Relaxed structures: AlBN2

In AlBN2, every Al atom was replaced by Sc, In or Sb. Each began in the structure of AlBN2, and the atoms and the lattice relaxed within its symmetry.

SbBN2 (P-6m2), held on the lattice of AlBN2, relaxed in rev-vdW-DF2 (VASP):
{"group": "P-6m2", "cell": {"a": 2.874, "c": 20.784}, "sites": [["B", "1b", 0, 0, 0.5], ["B", "2g", 0, 0, 0.3527], ["N", "1d", "1/3", "2/3", 0.5], ["N", "1e", "2/3", "1/3", 0], ["N", "2h", "1/3", "2/3", 0.2236], ["N", "2i", "2/3", "1/3", 0.3529], ["Sb", "1a", 0, 0, 0], ["Sb", "2g", 0, 0, 0.1661]]}
